Relaxed structures: Cd8S7Se

In Cd8S7Se, one S atom in 14 (site 2 of 3) was replaced by As, Br or Sb. All runs used one cell of 32 atoms, in which the atoms and the lattice relaxed.

As substituting for S (site 2 of 3) in Cd8S7Se (Cmmm), 1 in 14, spin-polarized, relaxed in r2SCAN (VASP):
32
Lattice="0 0 7.7699 7.7759 0 0 3.888 11.0365 0" pbc="T T T"
S 3.888 0.037 1.942
Cd 3.888 2.756 1.942
Cd 7.776 2.804 1.942
As 3.888 5.533 1.942
S 7.776 5.502 1.942
Cd 3.888 8.242 1.942
Cd 7.776 8.268 1.942
Se 3.888 10.999 1.942
Cd 2.007 0.001 3.891
Cd 5.769 0.001 3.891
S 1.931 2.758 3.9
S 5.845 2.758 3.9
Cd 5.858 5.518 3.903
Cd 9.694 5.518 3.903
S 5.891 8.278 3.907
S 9.661 8.278 3.907
S 3.888 0.069 5.827
Cd 3.888 2.771 5.827
Cd 7.776 2.773 5.827
S 3.888 5.534 5.827
S 7.776 5.488 5.827
Cd 3.888 8.223 5.827
Cd 7.776 8.306 5.827
Se 3.888 10.983 5.827
S 5.891 8.278 7.748
S 9.661 8.278 7.748
Cd 2.007 0.001 7.764
Cd 5.769 0.001 7.764
S 1.931 2.758 7.755
S 5.845 2.758 7.755
Cd 5.858 5.518 7.752
Cd 9.694 5.518 7.752

As substituting for S (site 2 of 3) in Cd8S7Se (Cmmm), 1 in 14, spin-polarized, relaxed in PBEsol (VASP):
32
Lattice="0 0 7.687 7.7036 0 0 3.8518 10.9299 0" pbc="T T T"
S 3.852 0.024 1.922
Cd 3.852 2.708 1.922
Cd 7.704 2.788 1.922
As 3.852 5.487 1.922
S 7.704 5.456 1.922
Cd 3.852 8.178 1.922
Cd 7.704 8.184 1.922
Se 3.852 10.891 1.922
Cd 1.992 0.001 3.849
Cd 5.712 0.001 3.849
S 1.916 2.734 3.849
S 5.788 2.734 3.849
Cd 5.81 5.465 3.865
Cd 9.598 5.465 3.865
S 5.838 8.194 3.87
S 9.569 8.194 3.87
S 3.852 0.084 5.765
Cd 7.704 2.743 5.765
Cd 3.852 2.751 5.765
S 7.704 5.421 5.765
S 3.852 5.474 5.765
Cd 3.852 8.136 5.765
Cd 7.704 8.237 5.765
Se 3.852 10.878 5.765
Cd 1.992 0.001 7.681
Cd 5.712 0.001 7.681
S 1.916 2.734 7.681
S 5.788 2.734 7.681
Cd 5.81 5.465 7.666
Cd 9.598 5.465 7.666
S 5.838 8.194 7.66
S 9.569 8.194 7.66

Br substituting for S (site 2 of 3) in Cd8S7Se (Cmmm), 1 in 14, relaxed in r2SCAN (VASP):
32
Lattice="0 0 7.8012 7.8091 0 0 3.9046 11.0587 0" pbc="T T T"
S 1.99 2.823 0.008
S 5.82 2.823 0.008
S 5.859 8.235 0.015
S 9.759 8.235 0.015
Se 7.809 0.091 1.95
Cd 3.905 2.576 1.95
Cd 7.809 2.867 1.95
Br 3.905 5.539 1.95
S 7.809 5.519 1.95
Cd 7.809 8.239 1.95
Cd 3.905 8.439 1.95
S 7.809 10.987 1.95
S 1.99 2.823 3.893
S 5.82 2.823 3.893
S 5.859 8.235 3.886
S 9.759 8.235 3.886
Cd 5.916 11.056 3.91
Cd 9.702 11.056 3.91
Cd 5.942 5.529 3.995
Cd 9.676 5.529 3.995
Cd 3.905 2.799 5.851
Cd 7.809 2.769 5.851
S 3.905 5.548 5.851
S 7.809 5.511 5.851
Cd 3.905 8.226 5.851
Cd 7.809 8.332 5.851
Se 3.905 11.048 5.851
S 7.809 11.053 5.851
Cd 5.942 5.529 7.706
Cd 9.676 5.529 7.706
Cd 5.916 11.056 7.792
Cd 9.702 11.056 7.792

Br substituting for S (site 2 of 3) in Cd8S7Se (Cmmm), 1 in 14, relaxed in PBEsol (VASP):
32
Lattice="0 0 7.7212 7.7341 0 0 3.8671 10.9452 0" pbc="T T T"
S 1.971 2.792 0.009
S 5.763 2.792 0.009
S 5.802 8.153 0.014
S 9.666 8.153 0.014
Se 7.734 0.096 1.93
Cd 3.867 2.55 1.93
Cd 7.734 2.842 1.93
Br 3.867 5.482 1.93
S 7.734 5.466 1.93
Cd 7.734 8.156 1.93
Cd 3.867 8.348 1.93
S 7.734 10.866 1.93
S 5.802 8.153 3.847
S 9.666 8.153 3.847
S 1.971 2.792 3.851
S 5.763 2.792 3.851
Cd 5.861 10.943 3.868
Cd 9.607 10.943 3.868
Cd 5.882 5.472 3.952
Cd 9.586 5.472 3.952
Cd 7.734 2.745 5.791
Cd 3.867 2.766 5.791
S 3.867 5.489 5.791
S 7.734 5.454 5.791
Cd 3.867 8.141 5.791
Cd 7.734 8.244 5.791
Se 3.867 10.936 5.791
S 7.734 10.941 5.791
Cd 5.882 5.472 7.63
Cd 9.586 5.472 7.63
Cd 5.861 10.943 7.713
Cd 9.607 10.943 7.713

Sb substituting for S (site 2 of 3) in Cd8S7Se (Cmmm), 1 in 14, relaxed in r2SCAN (VASP):
32
Lattice="0 0 7.807 7.8223 0 0 3.9111 11.0894 0" pbc="T T T"
S 3.911 0.017 1.952
Cd 3.911 2.665 1.952
Cd 7.822 2.839 1.952
S 7.822 5.529 1.952
Sb 3.911 5.555 1.952
Cd 7.822 8.293 1.952
Cd 3.911 8.382 1.952
Se 3.911 11.081 1.952
Cd 2.017 0.002 3.918
Cd 5.805 0.002 3.918
S 1.926 2.757 3.93
S 5.896 2.757 3.93
S 5.948 8.328 3.938
S 9.696 8.328 3.938
Cd 5.953 5.549 3.979
Cd 9.691 5.549 3.979
S 3.911 0.111 5.855
Cd 7.822 2.728 5.855
Cd 3.911 2.797 5.855
S 7.822 5.491 5.855
S 3.911 5.562 5.855
Cd 3.911 8.248 5.855
Cd 7.822 8.419 5.855
Se 3.911 10.989 5.855
Cd 5.953 5.549 7.732
Cd 9.691 5.549 7.732
Cd 2.017 0.002 7.792
Cd 5.805 0.002 7.792
S 1.926 2.757 7.78
S 5.896 2.757 7.78
S 5.948 8.328 7.772
S 9.696 8.328 7.772

Sb substituting for S (site 2 of 3) in Cd8S7Se (Cmmm), 1 in 14, relaxed in PBEsol (VASP):
32
Lattice="0 0 7.7376 7.7253 0 0 3.8626 10.984 0" pbc="T T T"
S 3.863 0.007 1.934
Se 7.725 0.027 1.934
Cd 3.863 2.614 1.934
Cd 7.725 2.819 1.934
Sb 3.863 5.481 1.934
S 7.725 5.471 1.934
Cd 7.725 8.206 1.934
Cd 3.863 8.321 1.934
Cd 1.994 0.001 3.883
Cd 5.732 0.001 3.883
S 1.904 2.744 3.902
S 5.822 2.744 3.902
S 5.865 8.241 3.888
S 9.585 8.241 3.888
Cd 5.882 5.495 3.954
Cd 9.568 5.495 3.954
S 3.863 0.101 5.803
Cd 7.725 2.702 5.803
Cd 3.863 2.77 5.803
S 3.863 5.515 5.803
S 7.725 5.47 5.803
Cd 3.863 8.16 5.803
Cd 7.725 8.334 5.803
Se 3.863 10.868 5.803
Cd 1.994 0.001 7.723
Cd 5.732 0.001 7.723
S 1.904 2.744 7.704
S 5.822 2.744 7.704
Cd 5.882 5.495 7.652
Cd 9.568 5.495 7.652
S 5.865 8.241 7.719
S 9.585 8.241 7.719
